Relaxed structures: Ga2Al2P3Sb

One point defect at a time was put into Ga2Al2P3Sb: P vacancy (site 2 of 2); Ga vacancy (next to 2 P and 2 Sb). The perfect cell has 32 atoms. Its lattice was held, and the atoms relaxed.

A neutral P vacancy (site 2 of 2) in Ga2Al2P3Sb (Amm2), 32-atom cell, spin-polarized, relaxed in r2SCAN (VASP):
{"group": "Imm2", "cell": {"a": 7.985, "b": 15.943, "c": 11.263}, "sites": [["Al", "4c", 0.1941, 0, 0.7403], ["Al", "4c", 0.2322, 0.5, 0.7451], ["Al", "8e", 0.231, 0.249, 0.7428], ["Ga", "4d", 0, 0.1268, 0.5109], ["Ga", "4d", 0, 0.1309, 0.0134], ["Ga", "4d", 0, 0.3755, 0.0031], ["Ga", "4d", 0, 0.3785, 0.5066], ["P", "2b", 0, 0.5, 0.8779], ["P", "4d", 0, 0.2491, 0.8775], ["P", "8e", 0.2423, 0.3754, 0.6271], ["P", "8e", 0.2462, 0.125, 0.6254], ["Sb", "2a", 0, 0, 0.3732], ["Sb", "2b", 0, 0.5, 0.3587], ["Sb", "4d", 0, 0.2508, 0.3701]]}

A neutral P vacancy (site 2 of 2) in Ga2Al2P3Sb (Amm2), 32-atom cell, spin-polarized, relaxed in PBEsol (VASP) (doubtful):
{"group": "Imm2", "cell": {"a": 7.967, "b": 15.921, "c": 11.24}, "sites": [["Al", "4c", 0.1913, 0, 0.7434], ["Al", "4c", 0.2314, 0.5, 0.7446], ["Al", "8e", 0.23, 0.2495, 0.7421], ["Ga", "4d", 0, 0.1265, 0.5118], ["Ga", "4d", 0, 0.1322, 0.0128], ["Ga", "4d", 0, 0.3761, 0.0046], ["Ga", "4d", 0, 0.3785, 0.5049], ["P", "2b", 0, 0.5, 0.8791], ["P", "4d", 0, 0.2503, 0.8782], ["P", "8e", 0.2418, 0.3757, 0.6254], ["P", "8e", 0.246, 0.1243, 0.6265], ["Sb", "2a", 0, 0, 0.373], ["Sb", "2b", 0, 0.5, 0.3567], ["Sb", "4d", 0, 0.2501, 0.3695]]}

A neutral Ga vacancy (next to 2 P and 2 Sb) in Ga2Al2P3Sb (Amm2), 32-atom cell, relaxed in r2SCAN (VASP):
{"group": "Imm2", "cell": {"a": 7.985, "b": 15.943, "c": 11.263}, "sites": [["Al", "8e", 0.2346, 0.3785, 0.7387], ["Al", "8e", 0.2383, 0.1228, 0.7449], ["Ga", "2a", 0, 0, 0.0038], ["Ga", "2a", 0, 0, 0.5104], ["Ga", "2b", 0, 0.5, 0.9955], ["Ga", "4d", 0, 0.2494, 0.9963], ["Ga", "4d", 0, 0.2608, 0.5192], ["P", "4c", 0.2483, 0.5, 0.6192], ["P", "4c", 0.2498, 0, 0.6224], ["P", "4d", 0, 0.1241, 0.8738], ["P", "4d", 0, 0.375, 0.8721], ["P", "8e", 0.2458, 0.2498, 0.1279], ["Sb", "4d", 0, 0.1323, 0.374], ["Sb", "4d", 0, 0.4042, 0.388]]}

A neutral Ga vacancy (next to 2 P and 2 Sb) in Ga2Al2P3Sb (Amm2), 32-atom cell, relaxed in PBEsol (VASP):
{"group": "Imm2", "cell": {"a": 7.967, "b": 15.921, "c": 11.24}, "sites": [["Al", "8e", 0.2334, 0.1206, 0.7369], ["Al", "8e", 0.2406, 0.3769, 0.7465], ["Ga", "2a", 0, 0, 0.9955], ["Ga", "2b", 0, 0.5, 0.0038], ["Ga", "2b", 0, 0.5, 0.5123], ["Ga", "4d", 0, 0.2409, 0.5195], ["Ga", "4d", 0, 0.2505, 0.996], ["P", "4c", 0.2417, 0, 0.6128], ["P", "4c", 0.2486, 0, 0.1234], ["P", "4d", 0, 0.1249, 0.8722], ["P", "4d", 0, 0.3759, 0.8744], ["P", "8e", 0.2448, 0.2499, 0.1277], ["Sb", "4d", 0, 0.0953, 0.3937], ["Sb", "4d", 0, 0.3689, 0.3726]]}
